Relaxed structures: Cs2CdI4

One point defect at a time was put into Cs2CdI4: I vacancy (3-fold site); I vacancy (4-fold site); I vacancy (5-fold site). The perfect cell has 28 atoms. Its lattice was held, and the atoms relaxed.

A neutral I vacancy (3-fold site) in Cs2CdI4 (P21/m), 28-atom cell, spin-polarized, relaxed in PBEsol:
27
Lattice="4.0346 0 -10.2461 -7.8709 -8.2875 0.1068 -7.8709 8.2875 0.1068" pbc="T T T"
Cs -1.799 -1.834 -9.302
Cs -9.67 -2.31 -9.195
I -2.576 2.072 -8.776
I 1.381 -0.086 -7.966
I -6.49 -4.058 -7.859
I -6.866 -0.07 -7.906
I -6.866 4.213 -7.906
Cd -0.233 2.072 -7.294
Cd -8.673 2.072 -7.2
I -3.191 -2.206 -5.604
Cs -4.589 2.072 -5.551
I -11.062 -1.938 -5.497
Cs -4.318 -6.216 -5.333
Cs -7.262 -1.99 -4.628
I -0.683 2.072 -4.556
Cs -7.262 6.134 -4.628
I -8.441 2.072 -4.281
Cd -3.459 -2.105 -2.827
Cd -11.33 -2.039 -2.72
I -4.996 0.131 -2.233
I -4.996 4.012 -2.233
I -5.091 -4.234 -2.092
I -12.962 0.091 -1.985
I -8.987 -2.115 -1.271
I -8.987 6.258 -1.271
Cs -1.94 2.072 -0.903
Cs -9.861 2.072 -0.681

A neutral I vacancy (3-fold site) in Cs2CdI4 (P21/m), 28-atom cell, spin-polarized, relaxed in r2SCAN:
27
Lattice="4.1256 0 -10.4506 -8.0523 -8.4764 0.1075 -8.0523 8.4764 0.1075" pbc="T T T"
Cs -1.867 -1.88 -9.483
Cs -9.919 -2.358 -9.376
I -2.639 2.119 -8.919
I 1.366 -0.058 -8.114
I -7.07 -0.042 -8.054
I -7.07 4.281 -8.054
I -6.686 -4.18 -8.007
Cd -8.909 2.119 -7.362
Cd -0.264 2.119 -7.437
I -3.243 -2.227 -5.695
I -11.296 -2.011 -5.588
Cs -4.718 2.119 -5.646
Cs -4.438 -6.357 -5.439
Cs -7.409 -2.018 -4.727
I -0.72 2.119 -4.67
Cs -7.409 6.256 -4.727
I -8.666 2.119 -4.398
Cd -3.52 -2.161 -2.889
Cd -11.572 -2.078 -2.781
I -5.042 0.108 -2.269
I -5.042 4.13 -2.269
I -5.18 -4.303 -2.155
I -13.232 0.065 -2.047
I -9.202 -2.103 -1.321
I -9.202 6.341 -1.321
Cs -1.93 2.119 -0.922
Cs -10.067 2.119 -0.698

A neutral I vacancy (4-fold site) in Cs2CdI4 (P21/m), 28-atom cell, spin-polarized, relaxed in PBEsol:
27
Lattice="4.0346 0 -10.2461 -7.8709 -8.2875 0.1068 -7.8709 8.2875 0.1068" pbc="T T T"
Cs -1.834 -2.21 -9.318
Cs -9.704 -1.934 -9.211
I -2.592 -6.216 -8.941
I -2.691 2.072 -8.845
I 1.231 -0.127 -8.1
I -6.64 -4.017 -7.993
I -6.734 -0.08 -7.546
I -6.734 4.224 -7.546
Cd -0.323 2.072 -7.449
Cd -8.48 2.072 -6.712
Cs -4.417 -6.216 -5.609
I -3.127 -2.195 -5.638
I -10.998 -1.949 -5.531
Cs -4.344 2.072 -5.474
Cs -7.249 -2.323 -4.603
I -0.56 2.072 -4.647
Cs -7.249 6.466 -4.603
Cd -3.473 -2.084 -2.874
Cd -11.343 -2.06 -2.768
I -5.025 -4.295 -2.223
I -5.067 0.088 -2.238
I -5.067 4.055 -2.238
I -12.896 0.151 -2.117
I -9.024 -2.024 -1.279
I -9.024 6.167 -1.279
Cs -1.923 2.072 -0.912
Cs -10.107 2.072 -0.331

A neutral I vacancy (4-fold site) in Cs2CdI4 (P21/m), 28-atom cell, spin-polarized, relaxed in r2SCAN:
27
Lattice="4.1256 0 -10.4506 -8.0523 -8.4764 0.1075 -8.0523 8.4764 0.1075" pbc="T T T"
Cs -1.899 -2.254 -9.507
Cs -9.951 -1.984 -9.4
I -2.647 -6.357 -9.079
I -2.755 2.119 -9.001
I 1.21 -0.096 -8.252
I -6.842 -4.142 -8.145
I -6.944 -0.053 -7.683
I -6.944 4.291 -7.683
Cd -0.362 2.119 -7.592
Cd -8.708 2.119 -6.814
Cs -4.538 -6.357 -5.709
I -3.174 -2.233 -5.737
I -11.226 -2.005 -5.63
Cs -4.466 2.119 -5.585
I -0.607 2.119 -4.758
Cs -7.395 -2.373 -4.707
Cs -7.395 6.611 -4.707
Cd -3.528 -2.131 -2.945
Cd -11.58 -2.107 -2.837
I -5.096 -4.362 -2.286
I -5.13 0.065 -2.3
I -5.13 4.174 -2.3
I -13.148 0.124 -2.178
I -9.236 -2.06 -1.337
I -9.236 6.298 -1.337
Cs -1.93 2.119 -0.932
Cs -10.343 2.119 -0.335

A neutral I vacancy (5-fold site) in Cs2CdI4 (P21/m), 28-atom cell, spin-polarized, relaxed in PBEsol:
27
Lattice="4.0346 0 -10.2461 -7.8709 -8.2875 0.1068 -7.8709 8.2875 0.1068" pbc="T T T"
Cs -9.874 -2.03 -9.245
Cs -1.947 -2.164 -9.047
I -2.716 1.871 -8.907
I -2.631 -6.305 -8.654
I 1.267 -0.092 -8.059
I -6.714 -3.996 -8.047
I -6.603 4.268 -7.847
I -6.681 -0.138 -7.641
Cd -0.357 2.064 -7.489
Cd -8.191 2.114 -7.006
I -11.042 -2.2 -5.514
I -3.403 -1.816 -5.476
Cs -4.339 2.129 -5.529
Cs -4.588 -6.125 -5.433
I -0.606 2.142 -4.687
Cs -7.251 -2.353 -4.647
Cs -7.338 6.373 -4.631
I -8.808 2.705 -4.319
Cd -2.716 -3.277 -3.032
Cd -11.357 -2.16 -2.743
I -12.954 0.037 -2.144
I -4.94 3.866 -2.138
I -5.291 -4.157 -1.979
I -1.211 -1.45 -1.379
I -8.989 -1.924 -1.316
Cs -9.464 -5.977 -0.823
Cs -10.092 1.909 -0.569
